Computed properties of CsNaCd8P6 (Pmmm)

This crystal was built from CsNaCd8Bi6 (Pmmm; itself made from CsCd4As3 by substitution) by replacing Bi by P.

Method
PBE: plane-wave DFT (VASP), gave the structure
MACE-MPA-0: machine-learned potential, relaxed for itself

Computing times, on virtual CPUs of a shared server
Method | k-points | One run
PBE (VASP) | 7×3×3 | 4.4 min on 2 CPUs
MACE-MPA-0 | n/a | under 1 s on 1 CPU
One run is the wall time to compute the 16-atom cell from scratch, at fixed geometry with those k-points, plus any analysis of its bands, orbitals and charges, which differs between methods.

A machine-learned potential finds that this structure, once disturbed, distorts and gains at least 25 meV per atom. The formation energy's elemental references include orthorhombic P.

Structure
{"space_group": "Pmmm (No. 47)", "abc_angstrom": [4.448, 8.898, 10.459], "angles": [90, 90, 90], "sites": [["Na", "1g", 0, 0.5, 0.5], ["Cd", "4u", 0, 0.2519, 0.1663], ["Cd", "2s", 0.5, 0, 0.1671], ["Cd", "2t", 0.5, 0.5, 0.1648], ["Cs", "1c", 0, 0, 0.5], ["P", "4v", 0.5, 0.2532, 0.3033], ["P", "1a", 0, 0, 0], ["P", "1e", 0, 0.5, 0]]}

Properties
Property | PBE | MACE-MPA-0
Band gap (eV) | 0.12 | n/a
Formation energy (eV/atom) | −0.125 | −0.128
Volume per atom (Å³) | 25.87 | 26.32

The PBE gap is so narrow that the bands may be crossed or inverted.

Stability
At 0 K, MACE-MPA-0 finds it unstable, with imaginary vibration at the zone centre (down to 69i cm⁻¹).